Relaxed structures: HfRh3Ge2

Films of HfRh3Ge2 with (10-10) faces were cut to different thicknesses. Each has the bulk's composition, and bare surfaces. Indices refer to the conventional cell of the ordered crystal (P63/mmc). The in-plane lattice was held at the bulk's, and all atoms relaxed.

The (10-10) surface of HfRh3Ge2 (P63/mmc), 3.7 Å film, relaxed in r2SCAN:
12
Lattice="4.2439 0 0 0 11.6474 0 0 0 15.4419" pbc="T T F"
Rh 0 1.612 6.592
Rh 0 4.212 6.592
Ge 0 6.75 6.551
Ge 0 10.721 6.551
Rh 2.122 0 7.721
Rh 2.122 5.824 7.721
Hf 2.122 8.736 7.689
Hf 2.122 2.912 7.753
Ge 0 0.926 8.891
Ge 0 4.897 8.891
Rh 0 7.436 8.85
Rh 0 10.035 8.85

The (10-10) surface of HfRh3Ge2 (P63/mmc), 3.7 Å film, relaxed in PBEsol:
12
Lattice="4.2297 0 0 0 11.556 0 0 0 15.4419" pbc="T T F"
Ge 0 6.71 6.545
Ge 0 10.624 6.545
Rh 0 1.594 6.593
Rh 0 4.184 6.593
Rh 2.115 0 7.721
Hf 2.115 2.889 7.745
Rh 2.115 5.778 7.721
Hf 2.115 8.667 7.697
Rh 0 7.372 8.849
Rh 0 9.962 8.849
Ge 0 0.932 8.897
Ge 0 4.846 8.897

The (10-10) surface of HfRh3Ge2 (P63/mmc), 7.3 Å film, relaxed in r2SCAN:
24
Lattice="4.2439 0 0 0 11.6474 0 0 0 19.1047" pbc="T T F"
Rh 0 1.545 6.542
Rh 0 4.279 6.542
Ge 0 6.856 6.545
Ge 0 10.615 6.545
Hf 2.122 2.912 7.584
Rh 2.122 6.002 7.603
Rh 2.122 11.469 7.603
Hf 2.122 8.736 7.766
Ge 0 1.078 8.868
Ge 0 4.746 8.868
Rh 0 7.267 9.077
Rh 0 10.204 9.077
Rh 2.122 1.443 10.027
Rh 2.122 4.381 10.027
Ge 2.122 6.901 10.236
Ge 2.122 10.57 10.236
Hf 0 2.912 11.339
Rh 0 0.178 11.501
Rh 0 5.645 11.501
Hf 0 8.736 11.52
Ge 2.122 1.032 12.56
Ge 2.122 4.791 12.56
Rh 2.122 7.368 12.563
Rh 2.122 10.103 12.563

The (10-10) surface of HfRh3Ge2 (P63/mmc), 7.3 Å film, relaxed in PBEsol:
24
Lattice="4.2297 0 0 0 11.556 0 0 0 19.1047" pbc="T T F"
Ge 0 6.806 6.548
Ge 0 10.528 6.548
Rh 0 1.532 6.565
Rh 0 4.246 6.565
Hf 2.115 2.889 7.603
Rh 2.115 5.926 7.634
Rh 2.115 11.408 7.634
Hf 2.115 8.667 7.762
Ge 0 1.073 8.893
Ge 0 4.705 8.893
Rh 0 7.228 9.056
Rh 0 10.106 9.056
Rh 2.115 1.45 10.048
Rh 2.115 4.328 10.048
Ge 2.115 6.851 10.212
Ge 2.115 10.483 10.212
Hf 0 2.889 11.342
Rh 0 0.148 11.47
Rh 0 5.63 11.47
Hf 0 8.667 11.502
Rh 2.115 7.31 12.54
Rh 2.115 10.024 12.54
Ge 2.115 1.028 12.557
Ge 2.115 4.75 12.557

The (10-10) surface of HfRh3Ge2 (P63/mmc), 11.0 Å film, relaxed in r2SCAN:
36
Lattice="4.2439 0 0 0 11.6474 0 0 0 22.7675" pbc="T T F"
Ge 0 6.81 6.513
Ge 0 10.661 6.513
Rh 0 1.567 6.595
Rh 0 4.256 6.595
Hf 2.122 2.912 7.687
Rh 2.122 5.956 7.688
Hf 2.122 8.736 7.665
Rh 2.122 11.515 7.688
Ge 0 1.032 8.898
Ge 0 4.792 8.898
Rh 0 7.334 8.991
Rh 0 10.137 8.991
Rh 2.122 1.451 10.14
Rh 2.122 4.373 10.14
Ge 2.122 6.933 10.149
Ge 2.122 10.538 10.149
Hf 0 2.912 11.296
Rh 0 0 11.384
Rh 0 5.824 11.384
Hf 0 8.736 11.472
Ge 2.122 1.109 12.618
Ge 2.122 4.714 12.618
Rh 2.122 7.275 12.628
Rh 2.122 10.196 12.628
Rh 0 1.51 13.777
Rh 0 4.313 13.777
Ge 0 6.855 13.869
Ge 0 10.616 13.869
Rh 2.122 0.132 15.08
Hf 2.122 2.912 15.103
Rh 2.122 5.692 15.08
Hf 2.122 8.736 15.08
Rh 0 7.391 16.173
Rh 0 10.08 16.173
Ge 0 0.987 16.254
Ge 0 4.837 16.254

The (10-10) surface of HfRh3Ge2 (P63/mmc), 11.0 Å film, relaxed in PBEsol:
36
Lattice="4.2297 0 0 0 11.556 0 0 0 22.7675" pbc="T T F"
Ge 0 6.764 6.526
Ge 0 10.57 6.526
Rh 0 1.554 6.602
Rh 0 4.224 6.602
Hf 2.115 2.889 7.692
Rh 2.115 5.892 7.707
Hf 2.115 8.667 7.682
Rh 2.115 11.442 7.707
Ge 0 1.04 8.91
Ge 0 4.738 8.91
Rh 0 7.278 8.994
Rh 0 10.056 8.994
Rh 2.115 1.446 10.146
Rh 2.115 4.332 10.146
Ge 2.115 6.889 10.156
Ge 2.115 10.445 10.156
Hf 0 2.889 11.297
Rh 0 0 11.384
Rh 0 5.778 11.384
Hf 0 8.667 11.47
Ge 2.115 1.111 12.611
Ge 2.115 4.667 12.611
Rh 2.115 7.224 12.622
Rh 2.115 10.11 12.622
Rh 0 1.5 13.774
Rh 0 4.278 13.774
Ge 0 6.818 13.857
Ge 0 10.516 13.857
Rh 2.115 0.114 15.061
Hf 2.115 2.889 15.085
Rh 2.115 5.664 15.061
Hf 2.115 8.667 15.076
Ge 0 0.986 16.241
Ge 0 4.792 16.241
Rh 0 7.332 16.166
Rh 0 10.002 16.166
